Relaxed structures: PdSe

In PdSe, a fraction x of the Se atoms was replaced by S. Every composition used one cell of 16 atoms with 8 of these sites, and the atoms and the lattice relaxed.

PdSe (P42/m), relaxed in r2SCAN (VASP):
{"group": "P4_2/m", "cell": {"a": 6.79, "c": 6.96}, "sites": [["Pd", "2c", 0, 0.5, 0], ["Pd", "2e", 0, 0, 0.25], ["Pd", "4j", 0.26, 0.5314, 0.5], ["Se", "8k", 0.1936, 0.3077, 0.2289]]}

Pd8Se7S (P1), relaxed in PBEsol (VASP):
16
Lattice="6.7021 0.0216 0.0019 0.0216 6.6513 -0.0005 0.002 -0.0005 6.8729" pbc="T T T"
Pd 3.109 1.778 0.033
Pd 0.055 3.297 0.04
S 1.312 2.053 1.54
Se 5.443 4.673 1.589
Pd 0.032 0.083 1.672
Se 2.073 5.374 1.846
Se 4.635 1.348 1.875
Pd 1.73 3.473 3.361
Pd 3.371 6.656 3.44
Pd 4.966 3.171 3.459
Se 4.627 1.313 5.041
Se 2.071 5.305 4.979
Pd 6.721 6.653 5.192
Se 1.308 2.018 5.273
Se 5.44 4.6 5.345
Pd 3.572 4.9 6.872

Pd2SeS (P42), relaxed in PBEsol (VASP):
{"group": "P4_2", "cell": {"a": 6.566, "c": 6.754}, "sites": [["Pd", "2a", 0, 0, 0.247], ["Pd", "2c", 0, 0.5, 0.0117], ["Pd", "4d", 0.2603, 0.529, 0.4967], ["S", "4d", 0.1968, 0.3051, 0.2276], ["Se", "4d", 0.192, 0.3093, 0.7713]]}

Pd4SeS3 (P-1), relaxed in PBEsol (VASP):
{"group": "P-1", "cell": {"a": 6.433, "b": 6.527, "c": 6.659, "alpha": 90.09, "beta": 90.15, "gamma": 90.64}, "sites": [["Pd", "1d", 0.5, 0, 0], ["Pd", "1g", 0, 0.5, 0.5], ["Pd", "2i", 0.0058, 0.0144, 0.7567], ["Pd", "2i", 0.2631, 0.5394, 0.9859], ["Pd", "2i", 0.4812, 0.255, 0.5051], ["S", "2i", 0.2016, 0.3166, 0.7208], ["S", "2i", 0.3026, 0.804, 0.2195], ["S", "2i", 0.3054, 0.8181, 0.7662], ["Se", "2i", 0.1993, 0.3024, 0.2618]]}

PdS (P42/m), relaxed in r2SCAN (VASP):
{"group": "P4_2/m", "cell": {"a": 6.472, "c": 6.636}, "sites": [["Pd", "2c", 0, 0.5, 0], ["Pd", "2e", 0, 0, 0.25], ["Pd", "4j", 0.2574, 0.5317, 0.5], ["S", "8k", 0.1931, 0.3079, 0.2286]]}
